Relaxed structures: Pb4MgS3Se2

In Pb4MgS3Se2, a fraction x of the S atoms was replaced by Te. Every composition used one cell of 20 atoms with 6 of these sites, and the atoms and the lattice relaxed.

Pb4MgS3Se2 (I4mm), relaxed in HSE06 (VASP):
{"group": "I4mm", "cell": {"a": 4.212, "c": 29.727}, "sites": [["Mg", "2a", 0, 0, 0.6031], ["Pb", "2a", 0, 0, 0.003], ["Pb", "2a", 0, 0, 0.1956], ["Pb", "2a", 0, 0, 0.3979], ["Pb", "2a", 0, 0, 0.8006], ["S", "2a", 0, 0, 0.3044], ["S", "2a", 0, 0, 0.6877], ["S", "2a", 0, 0, 0.8944], ["Se", "2a", 0, 0, 0.1003], ["Se", "2a", 0, 0, 0.513]]}

Pb4MgS3Se2 (I4mm), relaxed in PBEsol (VASP):
{"group": "I4mm", "cell": {"a": 4.171, "c": 29.248}, "sites": [["Mg", "2a", 0, 0, 0.6034], ["Pb", "2a", 0, 0, 0.0006], ["Pb", "2a", 0, 0, 0.1978], ["Pb", "2a", 0, 0, 0.3992], ["Pb", "2a", 0, 0, 0.799], ["S", "2a", 0, 0, 0.3028], ["S", "2a", 0, 0, 0.6905], ["S", "2a", 0, 0, 0.8958], ["Se", "2a", 0, 0, 0.1002], ["Se", "2a", 0, 0, 0.5108]]}

Pb8Mg2TeS5Se4 (Amm2), unstable to distortion according to a learned potential, relaxed in PBEsol (VASP):
{"group": "Amm2", "cell": {"a": 5.979, "b": 5.979, "c": 29.447}, "sites": [["Mg", "2a", 0, 0, 0.6044], ["Mg", "2b", 0.5, 0, 0.0939], ["Pb", "2a", 0, 0, 0.0014], ["Pb", "2a", 0, 0, 0.1998], ["Pb", "2a", 0, 0, 0.4003], ["Pb", "2a", 0, 0, 0.7997], ["Pb", "2b", 0.5, 0, 0.3032], ["Pb", "2b", 0.5, 0, 0.5019], ["Pb", "2b", 0.5, 0, 0.6994], ["Pb", "2b", 0.5, 0, 0.8981], ["S", "2a", 0, 0, 0.3036], ["S", "2a", 0, 0, 0.6913], ["S", "2a", 0, 0, 0.896], ["S", "2b", 0.5, 0, 0.3989], ["S", "2b", 0.5, 0, 0.802], ["Se", "2a", 0, 0, 0.0999], ["Se", "2a", 0, 0, 0.5111], ["Se", "2b", 0.5, 0, 0.0049], ["Se", "2b", 0.5, 0, 0.6001], ["Te", "2b", 0.5, 0, 0.1901]]}

Pb8Mg2TeS5Se4 (Amm2), unstable to distortion according to a learned potential, relaxed in r2SCAN (VASP):
{"group": "Amm2", "cell": {"a": 6.052, "b": 6.051, "c": 29.858}, "sites": [["Mg", "2a", 0, 0, 0.3963], ["Mg", "2b", 0.5, 0, 0.9054], ["Pb", "2a", 0, 0, 0.1994], ["Pb", "2a", 0, 0, 0.6009], ["Pb", "2a", 0, 0, 0.8021], ["Pb", "2a", 0, 0, 0.997], ["Pb", "2b", 0.5, 0, 0.1022], ["Pb", "2b", 0.5, 0, 0.3022], ["Pb", "2b", 0.5, 0, 0.4969], ["Pb", "2b", 0.5, 0, 0.6961], ["S", "2a", 0, 0, 0.1053], ["S", "2a", 0, 0, 0.3114], ["S", "2a", 0, 0, 0.6954], ["S", "2b", 0.5, 0, 0.1967], ["S", "2b", 0.5, 0, 0.602], ["Se", "2a", 0, 0, 0.4873], ["Se", "2a", 0, 0, 0.9002], ["Se", "2b", 0.5, 0, 0.3999], ["Se", "2b", 0.5, 0, 0.9927], ["Te", "2b", 0.5, 0, 0.8103]]}

Pb4MgTe2SSe2 (I4mm), relaxed in HSE06 (VASP):
{"group": "I4mm", "cell": {"a": 4.417, "c": 30.764}, "sites": [["Mg", "2a", 0, 0, 0.5962], ["Pb", "2a", 0, 0, 0.0097], ["Pb", "2a", 0, 0, 0.1969], ["Pb", "2a", 0, 0, 0.3924], ["Pb", "2a", 0, 0, 0.799], ["S", "2a", 0, 0, 0.3013], ["Se", "2a", 0, 0, 0.1024], ["Se", "2a", 0, 0, 0.5123], ["Te", "2a", 0, 0, 0.6897], ["Te", "2a", 0, 0, 0.9002]]}

Pb4MgTe2SSe2 (I4mm), relaxed in PBEsol (VASP):
{"group": "I4mm", "cell": {"a": 4.367, "c": 30.274}, "sites": [["Mg", "2a", 0, 0, 0.595], ["Pb", "2a", 0, 0, 0.0082], ["Pb", "2a", 0, 0, 0.2002], ["Pb", "2a", 0, 0, 0.3954], ["Pb", "2a", 0, 0, 0.7983], ["S", "2a", 0, 0, 0.301], ["Se", "2a", 0, 0, 0.1024], ["Se", "2a", 0, 0, 0.5084], ["Te", "2a", 0, 0, 0.6901], ["Te", "2a", 0, 0, 0.901]]}

Pb4MgTe2SSe2 (I4mm), relaxed in r2SCAN (VASP):
{"group": "I4mm", "cell": {"a": 4.427, "c": 30.754}, "sites": [["Mg", "2a", 0, 0, 0.596], ["Pb", "2a", 0, 0, 0.0091], ["Pb", "2a", 0, 0, 0.1975], ["Pb", "2a", 0, 0, 0.3932], ["Pb", "2a", 0, 0, 0.7986], ["S", "2a", 0, 0, 0.3012], ["Se", "2a", 0, 0, 0.1022], ["Se", "2a", 0, 0, 0.5117], ["Te", "2a", 0, 0, 0.69], ["Te", "2a", 0, 0, 0.9005]]}

Pb8Mg2Te5SSe4 (Amm2), unstable to distortion according to a learned potential, relaxed in PBEsol (VASP):
{"group": "Amm2", "cell": {"a": 6.236, "b": 6.235, "c": 30.52}, "sites": [["Mg", "2a", 0, 0, 0.4036], ["Mg", "2b", 0.5, 0, 0.9053], ["Pb", "2a", 0, 0, 0.2025], ["Pb", "2a", 0, 0, 0.5919], ["Pb", "2a", 0, 0, 0.8048], ["Pb", "2a", 0, 0, 0.9931], ["Pb", "2b", 0.5, 0, 0.1084], ["Pb", "2b", 0.5, 0, 0.3006], ["Pb", "2b", 0.5, 0, 0.4915], ["Pb", "2b", 0.5, 0, 0.7024], ["S", "2b", 0.5, 0, 0.2007], ["Se", "2a", 0, 0, 0.4898], ["Se", "2a", 0, 0, 0.9001], ["Se", "2b", 0.5, 0, 0.3978], ["Se", "2b", 0.5, 0, 0.9909], ["Te", "2a", 0, 0, 0.1], ["Te", "2a", 0, 0, 0.3097], ["Te", "2a", 0, 0, 0.6974], ["Te", "2b", 0.5, 0, 0.5991], ["Te", "2b", 0.5, 0, 0.8102]]}

Pb8Mg2Te5SSe4 (Amm2), unstable to distortion according to a learned potential, relaxed in r2SCAN (VASP):
{"group": "Amm2", "cell": {"a": 6.323, "b": 6.322, "c": 30.944}, "sites": [["Mg", "2a", 0, 0, 0.4037], ["Mg", "2b", 0.5, 0, 0.9043], ["Pb", "2a", 0, 0, 0.202], ["Pb", "2a", 0, 0, 0.5928], ["Pb", "2a", 0, 0, 0.8062], ["Pb", "2a", 0, 0, 0.9918], ["Pb", "2b", 0.5, 0, 0.11], ["Pb", "2b", 0.5, 0, 0.3029], ["Pb", "2b", 0.5, 0, 0.4905], ["Pb", "2b", 0.5, 0, 0.7016], ["S", "2b", 0.5, 0, 0.2003], ["Se", "2a", 0, 0, 0.4883], ["Se", "2a", 0, 0, 0.9002], ["Se", "2b", 0.5, 0, 0.3982], ["Se", "2b", 0.5, 0, 0.9879], ["Te", "2a", 0, 0, 0.1004], ["Te", "2a", 0, 0, 0.3109], ["Te", "2a", 0, 0, 0.6978], ["Te", "2b", 0.5, 0, 0.5994], ["Te", "2b", 0.5, 0, 0.8107]]}

Pb4MgTe3Se2 (I4mm), relaxed in HSE06 (VASP):
{"group": "I4mm", "cell": {"a": 4.502, "c": 31.02}, "sites": [["Mg", "2a", 0, 0, 0.5956], ["Pb", "2a", 0, 0, 0.0087], ["Pb", "2a", 0, 0, 0.1929], ["Pb", "2a", 0, 0, 0.4037], ["Pb", "2a", 0, 0, 0.7987], ["Se", "2a", 0, 0, 0.0995], ["Se", "2a", 0, 0, 0.5116], ["Te", "2a", 0, 0, 0.3014], ["Te", "2a", 0, 0, 0.688], ["Te", "2a", 0, 0, 0.9001]]}

Pb4MgTe3Se2 (I4mm), relaxed in PBEsol (VASP):
{"group": "I4mm", "cell": {"a": 4.45, "c": 30.676}, "sites": [["Mg", "2a", 0, 0, 0.5954], ["Pb", "2a", 0, 0, 0.0069], ["Pb", "2a", 0, 0, 0.1947], ["Pb", "2a", 0, 0, 0.4056], ["Pb", "2a", 0, 0, 0.7973], ["Se", "2a", 0, 0, 0.0995], ["Se", "2a", 0, 0, 0.5096], ["Te", "2a", 0, 0, 0.3014], ["Te", "2a", 0, 0, 0.6893], ["Te", "2a", 0, 0, 0.9003]]}

Pb4MgTe3Se2 (I4mm), relaxed in r2SCAN (VASP):
{"group": "I4mm", "cell": {"a": 4.513, "c": 31.084}, "sites": [["Mg", "2a", 0, 0, 0.5955], ["Pb", "2a", 0, 0, 0.0083], ["Pb", "2a", 0, 0, 0.1931], ["Pb", "2a", 0, 0, 0.4042], ["Pb", "2a", 0, 0, 0.7984], ["Se", "2a", 0, 0, 0.0994], ["Se", "2a", 0, 0, 0.5114], ["Te", "2a", 0, 0, 0.3013], ["Te", "2a", 0, 0, 0.6881], ["Te", "2a", 0, 0, 0.9003]]}
